Computed properties of Rb2Li2Zn2Te3S (C2)

This crystal was built from KLiZnTe2 (I-4m2) by replacing K by Rb, then replacing 25% of the Te by S in an ordered pattern.

VASP relaxed the cell in HSE06, with PBE PAW potentials (Li_sv, S, Zn, Rb_sv, Te_GW), a 520 eV cutoff, Gaussian smearing of 0.02 eV, 25% exact exchange screened at 0.2 1/Å, and energies, forces and stresses corrected to twice the k-points along each axis by r2SCAN's change. A copy was also relaxed with r2SCAN (VASP).

Computing times, on virtual CPUs of a shared Intel Xeon server
Method | k-points | One run
HSE06 (VASP) | 3×3×3 | not given
r2SCAN (VASP) | 4×5×5 | not given
rSCAN (GPAW) | 4×5×5 | 15 min on 4 CPUs
LMBJ (VASP) | 4×5×5 | not given
PBE0 (VASP) | 3×3×3 | not given
One run is the wall time to compute the 10-atom cell from scratch, at fixed geometry with those k-points, plus any analysis of its bands, orbitals and charges, which differs between methods. Semilocal runs correct the energies, forces and stresses of HSE06 (VASP) for a coarse k-mesh, and a single run's time leaves them out.

Spin-orbit coupling is left out of the properties listed below, though the crystal holds Te. The formation energy's elemental references include the S8 molecule. The HSE06 k-mesh is coarse, which can put its gap about 0.05 eV off.

data_Rb2Li2Zn2Te3S
_symmetry_space_group_name_H-M 'C2'
_symmetry_Int_Tables_number 5
_cell_length_a 6.147
_cell_length_b 15.063
_cell_length_c 6.154
_cell_angle_alpha 90
_cell_angle_beta 91.02
_cell_angle_gamma 90
loop_
_atom_site_label
_atom_site_fract_x
_atom_site_fract_y
_atom_site_fract_z
Li1 0.2607 0.2427 0.2409
Rb1 0 0.0032 0
Rb2 0 0.5006 0.5
Zn1 0.2374 0.7485 0.2378
S1 0 0.6638 0
Te1 0 0.1426 0.5
Te2 0 0.8533 0.5
Te3 0 0.3543 0

Property | HSE06 | r2SCAN
Band gap (eV) | 2.38 | 2.02
Formation energy (eV/atom) | −1.044 | −1.090
Volume per atom (Å³) | 28.49 | 28.08

In HSE06 the gap is nearly direct in this ordered cell; the conduction edge is mainly Zn s and Te s. PBE0 typically makes a semiconductor's gap 0.5 eV too wide. The hybrid PBE0 in the program VASP disagrees on the band gap, giving 3.01 eV.

At 0 K, the machine-learned potential MACE-MPA-0 finds no imaginary vibration in a supercell of 80 atoms. Its HSE06 energy of mixing from RbLiZnTe2 and RbLiZnS2 in the I-4m2 structure is +18 meV/atom.